Computed properties of MnPSe4 (C2/m)

The starting structure is a calculated one from the Alexandria database (agm005848835).

Method
The geometry is from rVV10 (our DFT code, 420 eV cutoff) under symmetry constraints. Single-point runs followed with the hybrid HSE12s (our DFT code) and GAM (VASP).

Computing times, on virtual CPUs of a shared Intel Xeon server
Method | k-points | One run
rVV10 (our DFT code) | 11×6×11 | 1.7 min on 2 CPUs
GAM (VASP) | 11×6×11 | not given
r2SCAN+rVV10 (VASP) | 11×6×11 | not given
HSE06 (our DFT code) | 10×6×10 | 4.3 min on 16 CPUs
HSE12s (our DFT code) | 10×6×10 | 3.2 min on 16 CPUs
PBEsol+DMFT (w2dynamics) | 10×6×10 | not given
One run is the wall time to compute the 6-atom cell from scratch, at fixed geometry with those k-points, plus any analysis of its bands, orbitals and charges, which differs between methods. DMFT's k-points and times are for primitive cells, which can have fewer atoms, and one run covers its bands and all the iterations of its loop.

The formation energy's elemental references include antiferromagnetic fcc Mn and orthorhombic P. HSE12s tends to make a metal's bands too wide and its moments too large, so a GGA is often nearer to measurement. HSE12s is a refit of the screened hybrid HSE06, with more exact exchange of half the range. GAM is a nonseparable gradient functional of the Minnesota family, made for molecules, including those with transition metals. The density of states is a broadened average over interpolated bands, and can be 20% or more from the value at the Fermi level itself. Bulk MnPSe4 was computed with parallel spins. At its relaxed geometry under rVV10, the lower of two antiparallel starts ends about 45 meV per magnetic atom higher, and no other order was tried. The geometry comes from the rVV10 functional, which tends to make lattice constants too large, by up to about 3%. The k-mesh alone can make changes of about 3% in the density of states, so its trend here is hardly resolved.

Structure
Monoclinic, C2/m (No. 12), with a = 11.976 Å, b = 3.555 Å, c = 6.235 Å, β = 99.8°
P 2d (0, 1/2, 1/2)
Mn 2a (0, 0, 0)
Se 4i (0.1211, 0, 0.361), 4i (0.3819, 0, 0.128)

Properties
Formation energy (eV/atom): rVV10 gives −0.206
Spin moment per atom (μB): rVV10 gives 0.37, HSE12s gives 0.45, GAM gives 0.41
Volume per atom (Å³): rVV10 gives 21.80
Density of states at E_F (states/eV per atom): rVV10 gives 0.25, HSE12s gives 0.36, GAM gives 0.35
Highest phonon at Γ (cm⁻¹): rVV10 gives 337

It has no band gap in rVV10, and the states at the Fermi level are mainly Se p and Mn d. It has none in HSE06 or HSE12s either. Dynamical mean-field theory (PBEsol+DMFT in w2dynamics; U = 6 eV and J = 0.76 eV on Mn d; a static U of 2 eV on P p and 3 eV on Se p) describes the paramagnet at 600 K. Such results depend on U and J, and some true Mott insulators stay metals. The paramagnet is a bad metal, in which d electrons of Mn scatter too strongly to form quasiparticles, so it has no mass enhancement. It has unscreened d moments of up to 2.7 μB.

Stability
At 0 K, rVV10 finds no imaginary vibration at the zone centre.